Computed properties of BaSrCa2Ag2 (C2/m)

This crystal was built from SrCaAg (Cmcm) by making a 2 + 2 superlattice of Sr and Ba (001) planes (on the ordered crystal's own axes).

Method
VASP relaxed the cell in r2SCAN, with PBE PAW potentials (Ca_sv, Sr_sv, Ag, Ba_sv_GW), a 520 eV cutoff, Gaussian smearing of 0.1 eV. That geometry also served for optPBE-vdW (VASP). A copy was also relaxed with PBEsol (VASP) and the machine-learned potential MACE-MPA-0.

Computing times, on virtual CPUs of a shared Intel Xeon server
Method | k-points | One run
r2SCAN (VASP) | 8×8×3 | 5.2 min on 16 CPUs
PBEsol (VASP) | 8×8×3 | 3.1 min on 12 CPUs
optPBE-vdW (VASP) | 8×8×3 | 6.9 min on 6 CPUs
MACE-MPA-0 | n/a | under 1 s on 1 CPU
One run is the wall time to compute the 12-atom cell from scratch, at fixed geometry with those k-points, plus any analysis of its bands, orbitals and charges, which differs between methods.

optPBE-vdW is a nonlocal van der Waals functional whose exchange was fitted to molecular dimers. The density of states is a broadened average over interpolated bands, and can be 20% or more from the value at the Fermi level itself.

Structure
The crystal is monoclinic (C2/m). Its primitive cell in POSCAR format:
BaSrCa2Ag2
1.0
0.8355 -3.8608 0
-9.3379 -0.0001 0.0013
0.0017 0.0004 -11.8743
Ca Ba Sr Ag
4 2 2 4
Direct
0.2107 0.4215 0.6261
0.2112 0.4224 0.124
0.7888 0.5776 0.876
0.7893 0.5785 0.3739
0.9272 0.8544 0.6272
0.0728 0.1456 0.3728
0.9264 0.8528 0.1226
0.0736 0.1472 0.8774
0.5813 0.1625 0.6359
0.5774 0.1549 0.1151
0.4226 0.8451 0.8849
0.4187 0.8375 0.3641

Properties
Formation energy (eV/atom): r2SCAN gives −0.151, PBEsol gives −0.141, MACE-MPA-0 gives −0.175
Volume per atom (Å³): r2SCAN gives 35.67, PBEsol gives 33.71, MACE-MPA-0 gives 36.39
Bulk modulus (GPa): MACE-MPA-0 gives 20
Density of states within 0.4 eV of E_F (states/eV per atom): r2SCAN gives 0.86, PBEsol gives 0.90, optPBE-vdW gives 0.93

It has no band gap in r2SCAN.

Stability
At 0 K, MACE-MPA-0 finds no imaginary vibration in a supercell of 48 atoms.